Crystal record: SrAuSi2 (Cmcm)

SrAuSi2 was derived from SrPdSi2 (Cmcm) by replacing Pd by Au.

The geometry is from r2SCAN (our DFT code, 500 eV cutoff) under symmetry constraints. Values from the hybrid HSE06 (our DFT code), PBEsol (our DFT code) and the machine-learned potential SevenNet-0 follow a separate relaxation.

Computing times, on virtual CPUs of a shared AMD EPYC server
Method | k-points | One run
r2SCAN (our DFT code) | 9×8×8 | 74 s on 1 CPU
r2SCAN (VASP) | 9×8×8 | not given
PBEsol (our DFT code) | 9×8×8 | 70 s on 1 CPU
MS1 (VASP) | 9×8×8 | not given
r2SCAN+SOC (our DFT code) | 9×8×8 | 2.2 min on 2 CPUs
HSE06 (our DFT code) | 7×7×7 | 35 s on 8 CPUs
SevenNet-0 | n/a | under 1 s on 1 CPU
One run is the wall time to compute the 8-atom cell from scratch, at fixed geometry with those k-points, plus any analysis of its bands, orbitals and charges, which differs between methods.

HSE06 tends to make a metal's bands too wide and its moments too large, so a GGA is often nearer to measurement. The density of states is a broadened average over interpolated bands, and can be 20% or more from the value at the Fermi level itself.

Orthorhombic, Cmcm (No. 63), with a = 4.518 Å, b = 17.907 Å, c = 4.180 Å
Si 4c (0, 0.5347, 1/4), 4c (0, 0.2474, 1/4)
Sr 4c (0, 0.1040, 3/4)
Au 4c (0, 0.6740, 1/4)

At 0 K, SevenNet-0 finds almost no stiffness against one strain.

Formation energy (eV/atom): r2SCAN gives −0.481, HSE06 gives −0.416, PBEsol gives −0.516, SevenNet-0 gives −0.488
Volume per atom (Å³): r2SCAN gives 21.14, HSE06 gives 21.05, PBEsol gives 20.63, SevenNet-0 gives 21.50
Density of states at E_F (states/eV per atom): r2SCAN gives 0.34, HSE06 gives 0.30, PBEsol gives 0.37

It has no band gap in r2SCAN. It has none in HSE06 either.